Hf2B3C (Imm2)

This crystal was derived from HfB2 (P6/mmm) by replacing 25% of the B by C in an ordered pattern.

How was it computed?
VASP relaxed the cell in r2SCAN, with PBE PAW potentials (B, C, Hf_pv), a 520 eV cutoff, Gaussian smearing of 0.1 eV. That geometry also served for RPA@r2SCAN (VASP). A copy was also relaxed with the machine-learned potential MACE-MPA-0.

Computing times, on virtual CPUs of a shared Intel Xeon server
Method | k-points | One run
r2SCAN (VASP) | 18×18×18 | 3 min on 8 CPUs
mBEEF (VASP) | 18×18×18 | 4.2 min on 6 CPUs
RPA@r2SCAN (VASP) | n/a | 37 min on 16 CPUs
MACE-MPA-0 | n/a | under 1 s on 1 CPU
One run is the wall time to compute the 6-atom cell from scratch, at fixed geometry with those k-points, plus any analysis of its bands, orbitals and charges, which differs between methods. The RPA's time for a cell covers about twenty starts of its program, on the primitive cell and several k-meshes, which count as one run.

The formation energy's elemental references include diamond-cubic C. The RPA's numerical error is about 5 meV per atom in a crystal with a clear gap and 15 in one without, or at times three times that, so it doesn't resolve smaller differences. The density of states is a broadened average over interpolated bands, and can be 20% or more from the value at the Fermi level itself. The k-mesh alone changes the proportions of a cell here by 45.0%, so axial ratios and single lattice constants are uncertain by about that much.

Where are the atoms?
data_Hf2B3C
_symmetry_space_group_name_H-M 'Imm2'
_symmetry_Int_Tables_number 44
_cell_length_a 3.043
_cell_length_b 7.165
_cell_length_c 5.263
_cell_angle_alpha 90
_cell_angle_beta 90
_cell_angle_gamma 90
loop_
_atom_site_label
_atom_site_fract_x
_atom_site_fract_y
_atom_site_fract_z
C1 0 0 0.3382
B1 0 0.5 0.33
B2 0.5 0 0.1724
B3 0 0 0.6588
Hf1 0 0.2453 0.0003

What does the calculation predict?
Formation energy (eV/atom): r2SCAN gives −0.704, RPA@r2SCAN gives −0.639, MACE-MPA-0 gives −0.727
Volume per atom (Å³): r2SCAN gives 9.56, MACE-MPA-0 gives 9.43
Bulk modulus (GPa): MACE-MPA-0 gives 239
Density of states within 0.4 eV of E_F (states/eV per atom): r2SCAN gives 0.26

It has no band gap in r2SCAN, and the states at the Fermi level are mainly Hf d and B p.

What is known of its stability?
At 0 K, MACE-MPA-0 finds no imaginary vibration in a supercell of 48 atoms.